Relaxed structures: HgZn3Te4

The amount of Sb in HgZn3Te4 was varied, by putting it in place of one Te atom (next to 2 Hg and 2 Zn) in cells of 32, 16 and 8 atoms. In each cell the atoms and the lattice relaxed.

Sb substituting for Te (next to 2 Hg and 2 Zn) in HgZn3Te4 (Amm2), 6.25% Sb, relaxed in PBEsol (VASP):
{"group": "Imm2", "cell": {"a": 8.743, "b": 17.343, "c": 12.426}, "sites": [["Hg", "4d", 0, 0.1137, 0.7521], ["Hg", "4d", 0, 0.3721, 0.7488], ["Sb", "2a", 0, 0, 0.6046], ["Te", "2a", 0, 0, 0.125], ["Te", "2b", 0, 0.5, 0.1258], ["Te", "2b", 0, 0.5, 0.6145], ["Te", "4d", 0, 0.2448, 0.6151], ["Te", "4d", 0, 0.2505, 0.1254], ["Te", "8e", 0.24, 0.3743, 0.3815], ["Te", "8e", 0.2417, 0.125, 0.3784], ["Zn", "4c", 0.2461, 0.5, 0.0006], ["Zn", "4c", 0.2483, 0, 0.0004], ["Zn", "4d", 0, 0.1252, 0.2495], ["Zn", "4d", 0, 0.3753, 0.251], ["Zn", "8e", 0.2483, 0.251, 0.0011]]}

Sb substituting for Te (next to 2 Hg and 2 Zn) in HgZn3Te4 (Amm2), 12.5% Sb, relaxed in PBEsol (VASP):
16
Lattice="8.637 0 0 0 -8.7695 0 -4.3185 4.3848 -6.1955" pbc="T T T"
Te -2.162 -2.12 -4.706
Te 2.162 -2.12 -4.706
Te -2.162 2.12 -4.706
Te 2.162 2.12 -4.706
Hg 2.331 -4.385 -3.081
Hg 6.306 -4.385 -3.081
Zn -2.147 0 -3.115
Zn 2.147 0 -3.115
Te 4.319 0 -1.571
Te 0 -4.385 -1.491
Te 0 0 -1.544
Sb 4.319 -4.385 -1.261
Zn 0 -6.561 -0.027
Zn 4.319 -6.635 -0.019
Zn 0 -2.208 -0.027
Zn 4.319 -2.135 -0.019

Sb substituting for Te (next to 2 Hg and 2 Zn) in HgZn3Te4 (Amm2), 25% Sb, relaxed in PBEsol (VASP):
8
Lattice="4.2664 0 0 0 4.4123 6.1953 0 -4.4123 6.1953" pbc="T T T"
Hg 2.133 0 3.131
Sb 0 0 4.844
Zn 0 -2.233 6.151
Zn 0 2.233 6.151
Te 2.133 -2.134 7.689
Te 2.133 2.134 7.689
Zn 2.133 0 9.265
Te 0 0 10.838
